Crystal record: AgBiF4 (Pmn21)

This crystal was modelled from AgSbF4 (Pmn21; itself made from CaH2 by substitution) by replacing Sb by Bi.

Method
VASP relaxed the cell in PBEsol, with PBE PAW potentials (F, Ag, Bi_d), a 520 eV cutoff, Gaussian smearing of 0.02 eV. That geometry also served for the hybrid HSE06@PBE (GPAW) and r2SCAN (VASP). A copy was also relaxed with the machine-learned potential PET-MAD-S 1.6.

Computing times, on virtual CPUs of a shared Intel Xeon server
Method | k-points | One run
PBEsol (VASP) | 7×4×3 | not given
r2SCAN (VASP) | 7×4×3 | not given
HSE06@PBE (GPAW) | 4×2×2 | 3.3 min on 2 CPUs
PET-MAD-S 1.6 | n/a | under 1 s on 1 CPU
One run is the wall time to compute the 12-atom cell from scratch, at fixed geometry with those k-points, plus any analysis of its bands, orbitals and charges, which differs between methods.

Spin-orbit coupling is left out of the properties listed below, though the crystal holds Bi.

Properties
Property | Method and value
Band gap (eV) | PBEsol gives 2.06, HSE06@PBE gives 4.01, r2SCAN gives 2.51
Formation energy (eV/atom) | PBEsol gives −1.924, PET-MAD-S 1.6 gives −2.148
Volume per atom (Å³) | PBEsol gives 14.17, PET-MAD-S 1.6 gives 14.23
Bulk modulus (GPa) | PET-MAD-S 1.6 gives 60
Harmonic-mean electron mass (m_e) | PBEsol gives 0.615, r2SCAN gives 0.607

In PBEsol the gap is indirect; the valence edge is mainly Ag d; the conduction edge is mainly Bi p, Ag s and F p.

Stability
At 0 K, PET-MAD-S 1.6 finds no imaginary vibration in a supercell of 48 atoms.

Structure
The crystal is orthorhombic, Pmn21 (No. 31), with a = 3.683 Å, b = 6.416 Å, c = 7.195 Å. Its sites are F 2a (0, 0.650, 0.322), 2a (0, 0.289, 0.130), 2a (0, 0.120, 0.600), 2a (0, 0.634, 0.924); Ag 2a (0, 0.015, 0.906); Bi 2a (0, 0.476, 0.618). Ag has 5 F at 2.30 to 2.47 Å.